Relaxed structures: GaS

In GaS, a fraction x of the Ga atoms was replaced by In. Every composition used one cell of 8 atoms with 4 of these sites, and the atoms and the lattice relaxed.

GaS (C2/m), relaxed in r2SCAN+D3(BJ) (VASP):
{"group": "C2/m", "cell": {"a": 6.211, "b": 3.586, "c": 7.997, "beta": 105.1}, "sites": [["Ga", "4i", 0.0528, 0, 0.1574], ["S", "4i", 0.2342, 0, 0.7046]]}

GaS (C2/m), relaxed in rev-vdW-DF2 (VASP):
{"group": "C2/m", "cell": {"a": 6.254, "b": 3.612, "c": 8.01, "beta": 105.11}, "sites": [["Ga", "4i", 0.0529, 0, 0.1582], ["S", "4i", 0.2335, 0, 0.7012]]}

InGa3S4 (Cm), relaxed in r2SCAN+D3(BJ) (VASP):
{"group": "Cm", "cell": {"a": 15.843, "b": 3.647, "c": 6.342, "beta": 97.84}, "sites": [["Ga", "2a", 0.0806, 0.5, 0.5302], ["Ga", "2a", 0.4119, 0.5, 0.9705], ["Ga", "2a", 0.4235, 0, 0.4753], ["In", "2a", 0.0762, 0, 0.0222], ["S", "2a", 0.1486, 0, 0.3978], ["S", "2a", 0.1556, 0.5, 0.8691], ["S", "2a", 0.3501, 0, 0.1234], ["S", "2a", 0.3535, 0.5, 0.6115]]}

InGa3S4 (Cm), relaxed in rev-vdW-DF2 (VASP):
{"group": "Cm", "cell": {"a": 15.83, "b": 3.674, "c": 6.389, "beta": 97.91}, "sites": [["Ga", "2a", 0.0814, 0.5, 0.5306], ["Ga", "2a", 0.4111, 0.5, 0.97], ["Ga", "2a", 0.4229, 0, 0.4751], ["In", "2a", 0.0768, 0, 0.0227], ["S", "2a", 0.1507, 0, 0.3986], ["S", "2a", 0.1575, 0.5, 0.8699], ["S", "2a", 0.3481, 0, 0.1227], ["S", "2a", 0.3515, 0.5, 0.6104]]}

InGaS2 (C2/m), relaxed in rev-vdW-DF2 (VASP):
{"group": "C2/m", "cell": {"a": 16.108, "b": 3.729, "c": 6.502, "beta": 97.77}, "sites": [["Ga", "4i", 0.159, 0.5, 0.7169], ["In", "4i", 0.1757, 0, 0.2282], ["S", "4i", 0.0942, 0.5, 0.3742], ["S", "4i", 0.0965, 0, 0.8584]]}

InGaS2 (C2/m), relaxed in BEEF-vdW (VASP):
{"group": "C2/m", "cell": {"a": 16.993, "b": 3.786, "c": 6.603, "beta": 97.28}, "sites": [["Ga", "4i", 0.1634, 0.5, 0.7195], ["In", "4i", 0.1777, 0, 0.2302], ["S", "4i", 0.1021, 0.5, 0.3801], ["S", "4i", 0.1047, 0, 0.8614]]}

In3GaS4 (Cm), relaxed in r2SCAN+D3(BJ) (VASP):
{"group": "Cm", "cell": {"a": 16.24, "b": 3.791, "c": 6.596, "beta": 97.91}, "sites": [["Ga", "2a", 0.4121, 0, 0.468], ["In", "2a", 0.0761, 0.5, 0.5253], ["In", "2a", 0.0879, 0, 0.0289], ["In", "2a", 0.4158, 0.5, 0.9744], ["S", "2a", 0.1551, 0, 0.3921], ["S", "2a", 0.1591, 0.5, 0.8781], ["S", "2a", 0.344, 0, 0.132], ["S", "2a", 0.3498, 0.5, 0.6012]]}

In3GaS4 (Cm), relaxed in rev-vdW-DF2 (VASP):
{"group": "Cm", "cell": {"a": 16.228, "b": 3.816, "c": 6.639, "beta": 97.98}, "sites": [["Ga", "2a", 0.4114, 0, 0.4678], ["In", "2a", 0.0766, 0.5, 0.5252], ["In", "2a", 0.0887, 0, 0.0293], ["In", "2a", 0.4154, 0.5, 0.9743], ["S", "2a", 0.1571, 0, 0.3932], ["S", "2a", 0.161, 0.5, 0.8785], ["S", "2a", 0.3421, 0, 0.1311], ["S", "2a", 0.3477, 0.5, 0.6006]]}

InS (C2/m), relaxed in r2SCAN+D3(BJ) (VASP):
{"group": "C2/m", "cell": {"a": 6.713, "b": 3.876, "c": 8.443, "beta": 105.37}, "sites": [["In", "4i", 0.0571, 0, 0.1714], ["S", "4i", 0.2286, 0, 0.6857]]}

InS (C2/m), relaxed in rev-vdW-DF2 (VASP):
{"group": "C2/m", "cell": {"a": 6.756, "b": 3.9, "c": 8.433, "beta": 105.48}, "sites": [["In", "4i", 0.0575, 0, 0.1726], ["S", "4i", 0.2272, 0, 0.6815]]}

InS (C2/m), relaxed in BEEF-vdW (VASP):
{"group": "C2/m", "cell": {"a": 6.861, "b": 3.961, "c": 8.908, "beta": 104.91}, "sites": [["In", "4i", 0.0555, 0, 0.1658], ["S", "4i", 0.2326, 0, 0.6986]]}
